Relaxed structures: TaNbP2

One point defect at a time was put into TaNbP2: Ta interstitial; H interstitial. The perfect cell has 24 atoms. Its lattice was held, and the atoms relaxed.

TaNbP2 (Cm), relaxed in r2SCAN (VASP):
{"group": "Cm", "cell": {"a": 11.904, "b": 3.331, "c": 6.66, "beta": 106.26}, "sites": [["Nb", "2a", 0.2502, 0, 0.8753], ["Nb", "2a", 0.4997, 0, 0.2503], ["P", "2a", 0.0827, 0, 0.041], ["P", "2a", 0.0831, 0, 0.5418], ["P", "2a", 0.3324, 0.5, 0.1667], ["P", "2a", 0.3333, 0.5, 0.6662], ["Ta", "2a", 0, 0.5, 0.7495], ["Ta", "2a", 0.2495, 0, 0.3744]]}

A neutral Ta interstitial in TaNbP2 (Cm), 24-atom cell, relaxed in r2SCAN (VASP):
25
Lattice="1.8663 -3.3309 -6.3934 -4.0859 1.6655 -6.3951 5.9522 4.9964 0.0017" pbc="T T T"
P -0.908 -1.573 -10.859
P 1.993 0.04 -9.952
P 2.043 3.414 -9.963
Ta 5.685 2.025 -9.041
Ta -0.358 0.008 -8.921
Nb 2.441 1.707 -8.13
Nb 2.395 5.072 -8.074
P -1.716 1.692 -7.57
P 4.19 3.409 -7.537
P 0.828 0.101 -6.793
P 6.987 1.836 -6.814
P 1.071 3.318 -6.776
P 3.122 0.066 -6.433
Nb -1.363 0.04 -5.665
Nb -1.269 3.26 -5.629
Nb 4.616 1.871 -5.529
Ta 1.41 5.058 -4.964
Ta 1.415 -1.548 -4.947
Ta 1.479 1.684 -4.901
P 3.269 -0.031 -4.241
P 3.224 3.436 -4.143
P 0.119 0.073 -3.591
Ta 3.86 1.492 -2.593
Nb 0.609 1.749 -1.725
Ta 3.419 3.438 -1.017

A neutral Ta interstitial in TaNbP2 (Cm), 24-atom cell, relaxed in PBEsol (VASP):
25
Lattice="1.8566 -3.3133 -6.36 -4.0349 1.6566 -6.3529 5.8914 4.9699 -0.007" pbc="T T T"
P -0.885 -1.563 -10.807
P 1.99 0.038 -9.901
P 2.045 3.398 -9.905
Ta 5.634 2.025 -8.993
Ta -0.346 0 -8.877
Nb 2.435 1.694 -8.093
Nb 2.37 5.048 -8.03
P -1.686 1.676 -7.522
P 4.155 3.394 -7.492
P 0.816 0.105 -6.763
P 6.923 1.838 -6.784
P 1.076 3.291 -6.74
P 3.086 0.067 -6.394
Nb -1.347 0.039 -5.622
Nb -1.242 3.239 -5.606
Nb 4.58 1.864 -5.508
Ta 1.408 -1.534 -4.922
Ta 1.479 1.673 -4.876
Ta 1.398 5.029 -4.948
P 3.262 -0.035 -4.221
P 3.198 3.416 -4.109
P 0.125 0.073 -3.563
Ta 3.824 1.478 -2.578
Nb 0.611 1.742 -1.717
Ta 3.382 3.422 -1.029

A neutral H interstitial in TaNbP2 (Cm), 24-atom cell, relaxed in r2SCAN (VASP):
25
Lattice="1.8663 -3.3309 -6.3934 -4.0859 1.6655 -6.3951 5.9522 4.9964 0.0017" pbc="T T T"
P -0.838 -1.681 -10.674
P 1.859 -0.049 -9.863
P 1.86 3.314 -9.864
H 3.746 1.631 -9.324
Ta -0.41 -0.033 -8.783
Nb 2.329 1.634 -7.988
Nb 2.333 4.96 -7.995
P -1.787 1.631 -7.461
P 4.176 -0.05 -7.435
P 4.178 3.314 -7.428
P 0.958 -0.034 -6.655
P 0.953 3.296 -6.659
P 6.916 1.634 -6.65
Nb -1.336 -0.027 -5.59
Nb 4.613 1.624 -5.602
Nb -1.339 3.298 -5.6
Ta 1.397 -1.703 -4.79
Ta 1.397 1.638 -4.792
Ta 1.393 4.962 -4.802
P 3.221 -0.034 -4.257
P 3.251 3.28 -4.283
P 0.032 -0.033 -3.465
Ta 3.673 1.631 -2.392
Ta 3.699 4.964 -2.389
Nb 0.466 1.634 -1.602

A neutral H interstitial in TaNbP2 (Cm), 24-atom cell, relaxed in PBEsol (VASP):
25
Lattice="1.8566 -3.3133 -6.36 -4.0349 1.6566 -6.3529 5.8914 4.9699 -0.007" pbc="T T T"
P -0.808 -1.675 -10.611
P 1.857 -0.048 -9.808
P 1.858 3.295 -9.809
H 3.707 1.623 -9.277
Ta -0.397 -0.033 -8.734
Nb 2.318 4.933 -7.954
Nb 2.312 1.625 -7.944
P 4.143 -0.046 -7.399
P -1.759 1.623 -7.412
P 4.145 3.293 -7.39
P 0.96 -0.036 -6.619
P 6.859 1.627 -6.623
P 0.953 3.279 -6.625
Nb -1.314 -0.027 -5.557
Nb 4.574 1.615 -5.577
Nb -1.32 3.281 -5.567
Ta 1.39 -1.695 -4.766
Ta 1.389 1.63 -4.768
Ta 1.385 4.935 -4.782
P 3.229 3.266 -4.263
P 3.201 -0.034 -4.24
P 0.043 -0.033 -3.444
Ta 3.634 1.622 -2.385
Ta 3.665 4.937 -2.381
Nb 0.462 1.626 -1.594
